Relaxed structures: GaB4As5

In GaB4As5 at 0.5 GPa, every B atom was replaced by In or Sb. Each began in the structure of GaB4As5, and the atoms and the lattice relaxed at 0.5 GPa within its symmetry.

GaB4As5 (Imm2), at 0.5 GPa, relaxed in PBEsol (VASP):
{"group": "Imm2", "cell": {"a": 3.475, "b": 17.533, "c": 4.957}, "sites": [["As", "2a", 0, 0, 0.8122], ["As", "4d", 0, 0.2, 0.7382], ["As", "4d", 0, 0.3865, 0.7349], ["B", "4d", 0, 0.1065, 0.0004], ["B", "4d", 0, 0.2945, 0.9961], ["Ga", "2b", 0, 0.5, 0.9984]]}

GaB4As5 (Imm2), at 0.5 GPa, relaxed in MS2 (VASP):
{"group": "Imm2", "cell": {"a": 3.47, "b": 17.525, "c": 4.95}, "sites": [["As", "2a", 0, 0, 0.8102], ["As", "4d", 0, 0.2, 0.7388], ["As", "4d", 0, 0.3867, 0.7355], ["B", "4d", 0, 0.1065, 0.0004], ["B", "4d", 0, 0.2946, 0.9964], ["Ga", "2b", 0, 0.5, 0.9978]]}

GaIn4As5 (Imm2), at 0.5 GPa, relaxed in PBEsol (VASP):
{"group": "Imm2", "cell": {"a": 4.23, "b": 21.182, "c": 5.989}, "sites": [["As", "2a", 0, 0, 0.7207], ["As", "4d", 0, 0.1999, 0.758], ["As", "4d", 0, 0.406, 0.7577], ["Ga", "2b", 0, 0.5, 0.997], ["In", "4d", 0, 0.0964, 0.9987], ["In", "4d", 0, 0.3027, 0.0017]]}

GaIn4As5 (Imm2), at 0.5 GPa, relaxed in MS2 (VASP):
{"group": "Imm2", "cell": {"a": 4.224, "b": 21.199, "c": 6.002}, "sites": [["As", "2a", 0, 0, 0.7203], ["As", "4d", 0, 0.1998, 0.7584], ["As", "4d", 0, 0.4061, 0.7582], ["Ga", "2b", 0, 0.5, 0.9964], ["In", "4d", 0, 0.0963, 0.9987], ["In", "4d", 0, 0.3028, 0.0014]]}
